Relaxed structures: VSnO2

In VSnO2, one Sn atom in 7 was replaced by In or Bi. All runs used one cell of 28 atoms, in which the atoms and the lattice relaxed.

VSnO2 (R-3m), spin-polarized, relaxed in r2SCAN+rVV10:
{"group": "R-3m", "cell": {"a": 3.058, "c": 19.795}, "sites": [["O", "6c", 0, 0, 0.1153], ["Sn", "3a", 0, 0, 0], ["V", "3b", 0, 0, 0.5]]}

In substituting for Sn in VSnO2 (R-3m), 1 in 7, spin-polarized, relaxed in PBEsol:
{"group": "R-3", "cell": {"a": 8.001, "c": 20.066}, "sites": [["In", "3a", 0, 0, 0], ["O", "6c", 0, 0, 0.1181], ["O", "18f", 0.0454, 0.2371, 0.5504], ["O", "18f", 0.0506, 0.2419, 0.7829], ["Sn", "18f", 0.0511, 0.241, 0.6674], ["V", "3b", 0, 0, 0.5], ["V", "18f", 0.0507, 0.2384, 0.1669]]}

In substituting for Sn in VSnO2 (R-3m), 1 in 7, spin-polarized, relaxed in r2SCAN+rVV10:
{"group": "R-3", "cell": {"a": 8.087, "c": 19.778}, "sites": [["In", "3a", 0, 0, 0], ["O", "6c", 0, 0, 0.117], ["O", "18f", 0.0359, 0.2302, 0.5514], ["O", "18f", 0.0484, 0.2459, 0.7824], ["Sn", "18f", 0.0481, 0.2399, 0.6664], ["V", "3b", 0, 0, 0.5], ["V", "18f", 0.0521, 0.2379, 0.1671]]}

Bi substituting for Sn in VSnO2 (R-3m), 1 in 7, spin-polarized, relaxed in PBEsol:
{"group": "R-3", "cell": {"a": 8.08, "c": 20.069}, "sites": [["Bi", "3a", 0, 0, 0], ["O", "6c", 0, 0, 0.1187], ["O", "18f", 0.0452, 0.2347, 0.7841], ["O", "18f", 0.0514, 0.2377, 0.55], ["Sn", "18f", 0.0438, 0.2339, 0.6669], ["V", "3b", 0, 0, 0.5], ["V", "18f", 0.0458, 0.2409, 0.1667]]}

Bi substituting for Sn in VSnO2 (R-3m), 1 in 7, spin-polarized, relaxed in r2SCAN+rVV10:
{"group": "R-3", "cell": {"a": 8.169, "c": 19.785}, "sites": [["Bi", "3a", 0, 0, 0], ["O", "6c", 0, 0, 0.117], ["O", "18f", 0.0419, 0.8097, 0.7842], ["O", "18f", 0.0585, 0.8222, 0.5514], ["Sn", "18f", 0.0437, 0.8108, 0.6646], ["V", "3b", 0, 0, 0.5], ["V", "18f", 0.044, 0.8044, 0.1663]]}
